Relaxed structures: Mg4Bi2AsPO12

Hydrostatic pressure was applied to Mg4Bi2AsPO12. The atoms and the lattice relaxed at each pressure.

Mg4Bi2AsPO12 (Amm2), relaxed in SOGGA (VASP):
{"group": "Amm2", "cell": {"a": 5.337, "b": 7.864, "c": 12.044}, "sites": [["As", "2a", 0, 0, 0.3033], ["Bi", "2a", 0, 0, 0.9009], ["Bi", "2b", 0.5, 0, 0.0934], ["Mg", "4d", 0, 0.1914, 0.5911], ["Mg", "4e", 0.5, 0.1997, 0.4042], ["O", "4c", 0.2582, 0, 0.624], ["O", "4c", 0.259, 0, 0.3869], ["O", "4d", 0, 0.1818, 0.2297], ["O", "4e", 0.5, 0.1617, 0.7691], ["O", "8f", 0.2491, 0.1699, 0.9986], ["P", "2b", 0.5, 0, 0.698]]}

Mg4Bi2AsPO12 (Amm2), at 1.5 GPa, relaxed in r2SCAN (our DFT code) (doubtful: two programs disagree under PBEsol):
{"group": "Amm2", "cell": {"a": 5.325, "b": 7.818, "c": 11.988}, "sites": [["As", "2a", 0, 0, 0.3031], ["Bi", "2a", 0, 0, 0.901], ["Bi", "2b", 0.5, 0, 0.0941], ["Mg", "4d", 0, 0.1913, 0.5913], ["Mg", "4e", 0.5, 0.1989, 0.4047], ["O", "4c", 0.257, 0, 0.3855], ["O", "4c", 0.2593, 0, 0.6242], ["O", "4d", 0, 0.1792, 0.2289], ["O", "4e", 0.5, 0.1615, 0.7695], ["O", "8f", 0.2492, 0.1701, 0.9988], ["P", "2b", 0.5, 0, 0.6981]]}

Mg4Bi2AsPO12 (Amm2), at 1.5 GPa, relaxed in PBEsol (our DFT code) (doubtful: two programs disagree under PBEsol):
{"group": "Amm2", "cell": {"a": 5.326, "b": 7.839, "c": 11.975}, "sites": [["As", "2a", 0, 0, 0.3036], ["Bi", "2a", 0, 0, 0.9003], ["Bi", "2b", 0.5, 0, 0.0943], ["Mg", "4d", 0, 0.1915, 0.591], ["Mg", "4e", 0.5, 0.1992, 0.4046], ["O", "4c", 0.2579, 0, 0.3869], ["O", "4c", 0.2582, 0, 0.6232], ["O", "4d", 0, 0.1811, 0.2302], ["O", "4e", 0.5, 0.1623, 0.7688], ["O", "8f", 0.2491, 0.1699, 0.9987], ["P", "2b", 0.5, 0, 0.6975]]}

Mg4Bi2AsPO12 (Amm2), at 1.5 GPa, relaxed in SOGGA (VASP):
{"group": "Amm2", "cell": {"a": 5.32, "b": 7.827, "c": 11.937}, "sites": [["As", "2a", 0, 0, 0.3036], ["Bi", "2a", 0, 0, 0.8993], ["Bi", "2b", 0.5, 0, 0.0948], ["Mg", "4d", 0, 0.191, 0.5902], ["Mg", "4e", 0.5, 0.1995, 0.4049], ["O", "4c", 0.2579, 0, 0.6229], ["O", "4c", 0.259, 0, 0.388], ["O", "4d", 0, 0.1833, 0.2303], ["O", "4e", 0.5, 0.1627, 0.7688], ["O", "8f", 0.2491, 0.1696, 0.9987], ["P", "2b", 0.5, 0, 0.6974]]}

Mg4Bi2AsPO12 (Amm2), at 3 GPa, relaxed in r2SCAN (our DFT code) (doubtful: two programs disagree under PBEsol):
{"group": "Amm2", "cell": {"a": 5.309, "b": 7.785, "c": 11.897}, "sites": [["As", "2a", 0, 0, 0.3034], ["Bi", "2a", 0, 0, 0.8997], ["Bi", "2b", 0.5, 0, 0.0953], ["Mg", "4d", 0, 0.1909, 0.5905], ["Mg", "4e", 0.5, 0.1986, 0.4053], ["O", "4c", 0.257, 0, 0.3864], ["O", "4c", 0.2589, 0, 0.6233], ["O", "4d", 0, 0.1804, 0.2293], ["O", "4e", 0.5, 0.1623, 0.7692], ["O", "8f", 0.2492, 0.1699, 0.9989], ["P", "2b", 0.5, 0, 0.6977]]}

Mg4Bi2AsPO12 (Amm2), at 3 GPa, relaxed in PBEsol (our DFT code) (doubtful: two programs disagree under PBEsol):
{"group": "Amm2", "cell": {"a": 5.309, "b": 7.804, "c": 11.877}, "sites": [["As", "2a", 0, 0, 0.3038], ["Bi", "2a", 0, 0, 0.8988], ["Bi", "2b", 0.5, 0, 0.0957], ["Mg", "4d", 0, 0.1911, 0.5902], ["Mg", "4e", 0.5, 0.199, 0.4052], ["O", "4c", 0.2578, 0, 0.6223], ["O", "4c", 0.2579, 0, 0.3878], ["O", "4d", 0, 0.1824, 0.2307], ["O", "4e", 0.5, 0.1632, 0.7685], ["O", "8f", 0.2491, 0.1696, 0.9988], ["P", "2b", 0.5, 0, 0.697]]}

Mg4Bi2AsPO12 (Amm2), at 3 GPa, relaxed in SOGGA (VASP):
{"group": "Amm2", "cell": {"a": 5.303, "b": 7.793, "c": 11.841}, "sites": [["As", "2a", 0, 0, 0.3038], ["Bi", "2a", 0, 0, 0.8979], ["Bi", "2b", 0.5, 0, 0.0962], ["Mg", "4d", 0, 0.1906, 0.5893], ["Mg", "4e", 0.5, 0.1992, 0.4055], ["O", "4c", 0.2575, 0, 0.6221], ["O", "4c", 0.259, 0, 0.3889], ["O", "4d", 0, 0.1847, 0.2308], ["O", "4e", 0.5, 0.1635, 0.7685], ["O", "8f", 0.2491, 0.1694, 0.9987], ["P", "2b", 0.5, 0, 0.6969]]}

Mg4Bi2AsPO12 (Amm2), at 6 GPa, relaxed in r2SCAN (our DFT code) (doubtful: two programs disagree under PBEsol):
{"group": "Amm2", "cell": {"a": 5.279, "b": 7.725, "c": 11.735}, "sites": [["As", "2a", 0, 0, 0.3038], ["Bi", "2a", 0, 0, 0.8974], ["Bi", "2b", 0.5, 0, 0.0976], ["Mg", "4d", 0, 0.1903, 0.5891], ["Mg", "4e", 0.5, 0.1981, 0.4065], ["O", "4c", 0.2571, 0, 0.3879], ["O", "4c", 0.2583, 0, 0.6219], ["O", "4d", 0, 0.1825, 0.23], ["O", "4e", 0.5, 0.1637, 0.7688], ["O", "8f", 0.2492, 0.1696, 0.999], ["P", "2b", 0.5, 0, 0.6969]]}

Mg4Bi2AsPO12 (Amm2), at 6 GPa, relaxed in PBEsol (our DFT code) (doubtful: two programs disagree under PBEsol):
{"group": "Amm2", "cell": {"a": 5.279, "b": 7.74, "c": 11.704}, "sites": [["As", "2a", 0, 0, 0.3041], ["Bi", "2a", 0, 0, 0.8962], ["Bi", "2b", 0.5, 0, 0.0982], ["Mg", "4d", 0, 0.1905, 0.5887], ["Mg", "4e", 0.5, 0.1985, 0.4065], ["O", "4c", 0.2571, 0, 0.6209], ["O", "4c", 0.258, 0, 0.3893], ["O", "4d", 0, 0.1848, 0.2315], ["O", "4e", 0.5, 0.1648, 0.768], ["O", "8f", 0.2491, 0.1692, 0.9989], ["P", "2b", 0.5, 0, 0.6963]]}

Mg4Bi2AsPO12 (Amm2), at 6 GPa, relaxed in SOGGA (VASP):
{"group": "Amm2", "cell": {"a": 5.274, "b": 7.731, "c": 11.669}, "sites": [["As", "2a", 0, 0, 0.304], ["Bi", "2a", 0, 0, 0.8953], ["Bi", "2b", 0.5, 0, 0.0986], ["Mg", "4d", 0, 0.1899, 0.5878], ["Mg", "4e", 0.5, 0.1987, 0.4067], ["O", "4c", 0.2569, 0, 0.6207], ["O", "4c", 0.259, 0, 0.3904], ["O", "4d", 0, 0.1873, 0.2316], ["O", "4e", 0.5, 0.1651, 0.768], ["O", "8f", 0.2491, 0.1689, 0.9989], ["P", "2b", 0.5, 0, 0.6962]]}
